Monoclinic ScFeO3 from first principles

The starting structure is Materials Project mp-771123.

VASP relaxed the atoms and the lattice in PBE+U, with PBE PAW potentials (O, Sc_sv, Fe_pv), a 520 eV cutoff, Gaussian smearing of 0.05 eV, U = 5.3 eV on Fe d and 5×5×2 k-points along the computed cell's own vectors. r2SCAN was run once at that geometry, with no U, from the same starting spins. The spins are collinear and spin–orbit coupling is left out, so no moment has an orbital part. An atom's moment is the part within a sphere round it, so the atoms' moments needn't add up to the cell's. In a test, such moments on V to Ni lay typically 0.2 to 0.4 μB from measured ordered moments. In a test, a search of spin orders like the one below ended with antiparallel spins for three in four known antiferromagnets, and with parallel ones for seven in eight ferromagnets.

Computing times, on virtual CPUs of a shared server
Method | k-points | Work | Runs | Total CPU time
PBE+U (VASP) | 5×5×2 | 1 cell of 30 atoms, relaxed | 6 | 4.9 h
r2SCAN (VASP) | 5×5×2 | 1 cell of 30 atoms, fixed geometry | 1 | 2.5 h
A total includes any relaxation, mostly from another method's geometry, and further runs for band edges, spin states, other properties or references, whose cells and meshes can differ.

The relaxed crystal lies within 0.1 Å of the higher symmetry P63cm. In a test of crystals so near a higher symmetry, about one in twenty had stopped over 1 meV per atom short of its minimum. The PBE+U formation energy is against the pure elements, each relaxed by the same method but with no U on Fe. It includes the fitted corrections of Wang et al. (2021) that the Materials Project uses: −0.687 eV for each O and −2.256 eV for each Fe. In a test on known compounds, such values lay typically 0.05 eV per atom from measured enthalpies, and over 0.18 in one case of ten. It doesn't show whether the crystal is stable against other compounds.

The crystal is monoclinic (Cc). Its 30-atom cell in fractional coordinates:
a, b, c = 5.826, 5.826, 11.663 Å; α, β, γ = 90.07°, 90°, 120°
O 0.6948 0.6944 0.1724
O 0.6384 0.6387 0.8364
O 0.3627 0.3622 0.3359
O 0.3053 0.3055 0.6733
O 0.6644 0.3332 0.5257
O 0.0001 0.0025 0.9754
O 0.0024 0.0025 0.4754
O 0.6688 0.3332 0.0257
O 0.3063 0.9996 0.1725
O 0.3615 0.9998 0.8365
O 0.9997 0.6944 0.6724
O 0.6383 0.9998 0.3365
O 0.6933 0.9996 0.6725
O 0.0003 0.6387 0.3364
O 0.331 0.664 0.0257
O 0.3329 0.664 0.5257
O 0.9994 0.3622 0.8359
O 0.0001 0.3055 0.1733
Sc 0.6664 0.3334 0.737
Sc 0 0.0012 0.777
Sc 0.0012 0.0012 0.277
Sc 0.6671 0.3334 0.237
Sc 0.3334 0.6656 0.237
Sc 0.3323 0.6656 0.737
Fe 0.6665 0.6664 0.0032
Fe 0.3339 0.3337 0.5034
Fe 0.3337 0.9998 0.0032
Fe 0.6661 0.9998 0.5032
Fe 0.9999 0.6664 0.5032
Fe 0.9998 0.3337 0.0034

Spin moments in μB, in the same order of atoms:
PBE+U: 0.09 0.10 0.10 0.08 −0.09 0.08 −0.08 0.09 0.09 0.10 −0.09 −0.10 −0.09 −0.10 0.09 −0.09 −0.10 −0.08 0.00 0.00 0.00 0.00 0.00 0.00 4.25 4.19 4.25 −4.25 −4.25 −4.19
r2SCAN: 0.11 0.13 0.12 0.09 −0.12 0.11 −0.11 0.12 0.11 0.13 −0.11 −0.13 −0.11 −0.13 0.12 −0.12 −0.12 −0.09 0.00 0.00 0.00 0.00 0.00 0.00 4.03 3.92 4.03 −4.03 −4.03 −3.92

Net spin moment of the 30-atom cell: PBE+U gives 0.00 μB, r2SCAN gives 0.00 μB
Formation energy: PBE+U gives −2.817 eV/atom
Volume: PBE+U gives 11.43 Å³ per atom

In PBE+U the state given has antiparallel spins that cancel, and a gap at the computed k-points. Its spins started with sizes of 5 μB on Fe. The crystal was first relaxed from a start with parallel spins, and two other patterns of signs were then tried at that geometry. The lower lay 140 meV per atom of Fe below the first state, so it was relaxed in its turn and is the one given. The first had parallel spins, with a net moment of 30.00 μB for this cell. An order that wasn't tried may lie lower. The relaxation kept the symmetry of the atoms and their starting spins. Any distortions of under 0.02 Å were then averaged out. The crystal started in the space group P63cm and ended in Cc. That change may belong to this one state at 0 K, and need not be seen in a sample.